Relaxed structures: GaPOS3

A uniaxial stress strained GaPOS3 along [001]. Positive strain is tensile. Indices refer to the conventional cell of the ordered crystal (P1). The atoms and the rest of the lattice relaxed, so that the only stress is the imposed one.

GaPOS3 (P1), relaxed in r2SCAN+rVV10 (our DFT code):
6
Lattice="0.1279 -0.0276 -5.1744 -5.5766 -0.0017 0.0236 2.7279 4.2555 2.3958" pbc="T T T"
O 0.791 1.1 -3.813
P 0.068 2.026 -2.809
Ga -2.727 4.213 -2.753
S -1.247 1.091 -1.561
S 1.383 2.958 -1.56
S -1.203 3.312 1.202

GaPOS3 (P1), relaxed in vdW-DF (SIESTA):
6
Lattice="0.1333 -0.0056 -5.3332 -5.6958 0.002 0.0271 2.7822 4.3966 2.4495" pbc="T T T"
O 0.854 1.17 -3.922
P 0.072 2.108 -2.903
Ga 2.903 4.376 -2.887
S -1.283 1.138 -1.629
S 1.384 3.1 -1.607
S -1.234 3.388 1.216

GaPOS3 (P1), -2.4% uniaxial strain along [001], relaxed in r2SCAN (our DFT code):
6
Lattice="0.1334 -0.0135 -5.231 -5.5428 0.0086 0.0288 2.7005 4.2985 2.4079" pbc="T T T"
O 0.778 1.133 -3.86
P 0.067 2.056 -2.845
S -1.227 1.107 -1.582
S 1.381 3.004 -1.607
Ga -0.006 0.003 0.002
S -1.214 3.331 1.231

GaPOS3 (P1), -2.4% uniaxial strain along [001], relaxed in PBEsol (our DFT code):
6
Lattice="0.1226 -0.0206 -5.1785 -5.4778 0.0092 0.0188 2.6726 4.2811 2.3944" pbc="T T T"
O 0.805 1.122 -3.819
P 0.063 2.044 -2.811
S -1.261 1.092 -1.573
S 1.355 2.988 -1.542
Ga -0.01 0.001 -0.001
S -1.186 3.325 1.185

GaPOS3 (P1), -2.4% uniaxial strain along [001], relaxed in r2SCAN+rVV10 (our DFT code):
6
Lattice="0.1439 -0.0262 -5.1432 -5.4431 0.0089 0.042 2.6457 4.3161 2.3711" pbc="T T T"
Ga 0.144 -0.025 -5.135
O 0.816 1.132 -3.79
P 0.077 2.055 -2.793
S -1.238 1.101 -1.56
S 1.352 3.02 -1.532
S -1.204 3.333 1.178

GaPOS3 (P1), -2.4% uniaxial strain along [001], relaxed in vdW-DF (SIESTA):
6
Lattice="0.146 -0.0033 -5.3124 -5.5585 0.0122 0.0422 2.6999 4.4568 2.43" pbc="T T T"
O -4.685 1.213 -3.863
P 0.08 2.136 -2.892
S -1.274 1.15 -1.63
S 1.352 3.162 -1.588
Ga -0.006 0.002 0.002
S -1.234 3.408 1.196

GaPOS3 (P1), -1.2% uniaxial strain along [001], relaxed in r2SCAN (our DFT code):
6
Lattice="0.126 -0.0141 -5.2469 -5.6111 0.0038 0.0205 2.7418 4.2685 2.4197" pbc="T T T"
O 0.765 1.117 -3.872
P 0.063 2.042 -2.854
Ga 2.859 4.25 -2.828
S -1.231 1.102 -1.582
S 1.397 2.974 -1.623
S -1.215 3.32 1.244

GaPOS3 (P1), -1.2% uniaxial strain along [001], relaxed in PBEsol (our DFT code):
6
Lattice="0.1147 -0.022 -5.1963 -5.5453 0.0038 0.0098 2.7143 4.2516 2.4082" pbc="T T T"
O 0.791 1.105 -3.831
P 0.058 2.03 -2.821
S -1.265 1.088 -1.573
S 1.372 2.956 -1.558
S -1.186 3.315 1.199
Ga 2.702 4.246 2.404

GaPOS3 (P1), -1.2% uniaxial strain along [001], relaxed in r2SCAN+rVV10 (our DFT code):
6
Lattice="0.1361 -0.0276 -5.1585 -5.5102 0.0036 0.0334 2.687 4.2859 2.3833" pbc="T T T"
O 0.804 1.116 -3.801
P 0.073 2.04 -2.801
Ga -2.691 4.256 -2.737
S -1.243 1.096 -1.56
S 1.368 2.988 -1.545
S -1.203 3.323 1.19

GaPOS3 (P1), -1.2% uniaxial strain along [001], relaxed in vdW-DF (SIESTA):
6
Lattice="0.1392 -0.0049 -5.3236 -5.627 0.0073 0.0346 2.7411 4.4261 2.4402" pbc="T T T"
O -4.763 1.192 -3.88
P 0.076 2.121 -2.898
Ga 2.87 4.416 -2.884
S -1.279 1.143 -1.63
S 1.368 3.13 -1.597
S -1.234 3.398 1.207

GaPOS3 (P1), +1.2% uniaxial strain along [001], relaxed in r2SCAN (our DFT code):
6
Lattice="0.1119 -0.0118 -5.2811 -5.7474 -0.0049 0.0028 2.8231 4.2085 2.4431" pbc="T T T"
O 0.742 1.089 -3.897
P 0.053 2.017 -2.873
Ga 2.922 4.178 -2.845
S 1.425 2.922 -1.656
S -1.235 1.093 -1.585
S -1.219 3.296 1.27

GaPOS3 (P1), +1.2% uniaxial strain along [001], relaxed in PBEsol (our DFT code):
6
Lattice="0.0994 -0.0215 -5.2329 -5.68 -0.0041 -0.0093 2.7946 4.19 2.4347" pbc="T T T"
O 0.768 1.075 -3.858
P 0.047 2.003 -2.841
Ga 2.878 4.149 -2.807
S -1.27 1.077 -1.576
S 1.398 2.9 -1.591
S -1.191 3.289 1.225

GaPOS3 (P1), +1.2% uniaxial strain along [001], relaxed in r2SCAN+rVV10 (our DFT code):
6
Lattice="0.1197 -0.0264 -5.1916 -5.6439 -0.0068 0.0135 2.7692 4.2244 2.4081" pbc="T T T"
O 0.779 1.085 -3.826
P 0.063 2.013 -2.819
Ga -2.764 4.171 -2.771
S -1.25 1.086 -1.562
S 1.397 2.931 -1.576
S -1.203 3.299 1.214

GaPOS3 (P1), +1.2% uniaxial strain along [001], relaxed in vdW-DF (SIESTA):
6
Lattice="0.1278 -0.0053 -5.3447 -5.7636 -0.0029 0.0198 2.8222 4.3663 2.4586" pbc="T T T"
O 0.844 1.156 -3.931
P 0.069 2.095 -2.909
Ga 2.934 4.337 -2.892
S -1.286 1.133 -1.629
S 1.4 3.072 -1.618
S -1.236 3.378 1.227

GaPOS3 (P1), +2.4% uniaxial strain along [001], relaxed in r2SCAN (our DFT code):
6
Lattice="0.1047 -0.0092 -5.2992 -5.8154 -0.0083 -0.0059 2.863 4.1779 2.4537" pbc="T T T"
O 0.731 1.077 -3.911
P 0.049 2.006 -2.884
Ga -2.861 4.134 -2.861
S 1.437 2.9 -1.675
S -1.236 1.087 -1.587
S -1.224 3.281 1.282

GaPOS3 (P1), +2.4% uniaxial strain along [001], relaxed in PBEsol (our DFT code):
6
Lattice="0.0919 -0.0198 -5.2522 -5.7473 -0.0074 -0.0185 2.8341 4.1592 2.4467" pbc="T T T"
O 0.756 1.062 -3.872
P 0.042 1.991 -2.853
Ga -2.838 4.106 -2.836
S -1.271 1.072 -1.578
S 1.41 2.877 -1.61
S -1.196 3.274 1.238

GaPOS3 (P1), +2.4% uniaxial strain along [001], relaxed in r2SCAN+rVV10 (our DFT code):
6
Lattice="0.1109 -0.0245 -5.2089 -5.7107 -0.0113 0.0031 2.8098 4.1927 2.4196" pbc="T T T"
O 0.767 1.071 -3.838
P 0.057 2.001 -2.83
Ga -2.8 4.129 -2.79
S -1.252 1.08 -1.564
S 1.408 2.906 -1.593
S -1.205 3.284 1.225

GaPOS3 (P1), +2.4% uniaxial strain along [001], relaxed in vdW-DF (SIESTA):
6
Lattice="0.1203 -0.0042 -5.3585 -5.8318 -0.0083 0.0109 2.8638 4.3351 2.4687" pbc="T T T"
O 0.833 1.141 -3.941
P 0.064 2.082 -2.917
Ga -2.866 4.29 -2.887
S -1.289 1.128 -1.629
S 1.413 3.046 -1.632
S -1.237 3.364 1.236

GaPOS3 (P1), +2.4% uniaxial strain along [001], other dimensions held, relaxed in r2SCAN (our DFT code):
6
Lattice="0.1215 -0.0134 -5.2638 -5.8156 -0.0008 0.012 2.8496 4.2382 2.4316" pbc="T T T"
O 0.728 1.102 -3.892
P 0.054 2.034 -2.864
Ga -2.859 4.193 -2.829
S 1.453 2.926 -1.662
S -1.231 1.106 -1.574
S -1.234 3.334 1.284

GaPOS3 (P1), +2.4% uniaxial strain along [001], other dimensions held, relaxed in PBEsol (our DFT code):
6
Lattice="0.1093 -0.0223 -5.2142 -5.7474 -0.0002 0.0001 2.8207 4.2207 2.4218" pbc="T T T"
O 0.755 1.089 -3.852
P 0.048 2.021 -2.832
Ga -2.835 4.166 -2.803
S -1.266 1.092 -1.564
S 1.426 2.908 -1.596
S -1.206 3.327 1.237

GaPOS3 (P1), +2.4% uniaxial strain along [001], other dimensions held, relaxed in r2SCAN+rVV10 (our DFT code):
6
Lattice="0.1302 -0.0276 -5.1747 -5.7109 -0.0014 0.0238 2.7938 4.2553 2.3958" pbc="T T T"
O 0.765 1.099 -3.821
P 0.063 2.031 -2.81
Ga -2.798 4.194 -2.758
S -1.247 1.1 -1.552
S 1.426 2.935 -1.581
S -1.217 3.341 1.227

GaPOS3 (P1), +2.4% uniaxial strain along [001], other dimensions held, relaxed in vdW-DF (SIESTA):
6
Lattice="0.136 -0.0059 -5.3318 -5.832 0.0016 0.0278 2.8493 4.3972 2.4487" pbc="T T T"
O 0.832 1.17 -3.929
P 0.069 2.113 -2.903
Ga -2.865 4.357 -2.862
S -1.283 1.147 -1.62
S 1.425 3.081 -1.624
S -1.25 3.415 1.239
